Computed properties of AuCu2Sn (Amm2)

The starting structure is that of Cu3Sn (P6_3/mmc), with 1/3 of the Cu replaced by Au in one ordered arrangement.

How was it computed?
PBE: plane-wave DFT (VASP), gave the structure
PET-OMat-S: machine-learned potential, relaxed for itself

Computing times, on virtual CPUs of a shared server
Method | k-points | One run
PBE (VASP) | 9×7×7 | 3.3 min on 2 CPUs
PET-OMat-S | n/a | under 1 s on 1 CPU
One run is the wall time to compute the 8-atom cell from scratch, at fixed geometry with those k-points, plus any analysis of its bands, orbitals and charges, which differs between methods.

The density of states is a broadened average over interpolated bands, and can be 20% or more from the value at the Fermi level itself. The k-mesh alone can make changes of about 3% in the density of states, so its trend here is hardly resolved.

What does the calculation predict?
Formation energy (eV/atom): PBE gives 0.002, PET-OMat-S gives −0.008
Volume per atom (Å³): PBE gives 16.56, PET-OMat-S gives 16.46
Density of states at E_F (states/eV per atom): PBE gives 0.29

It has no band gap in PBE.

What is known of its stability?
At 0 K, PET-OMat-S finds it unstable against strain.

Where are the atoms?
The crystal is orthorhombic (Amm2). Its primitive cell in fractional coordinates:
a, b, c = 4.354, 5.919, 5.919 Å; α, β, γ = 60.3°, 90°, 90°
Cu 0 0.3119 0.86
Cu 0.5 0.1518 0.1518
Cu 0 0.8364 0.8364
Cu 0 0.86 0.3119
Sn 0.5 0.6668 0.6668
Sn 0 0.3232 0.3232
Au 0.5 0.1659 0.6841
Au 0.5 0.6841 0.1659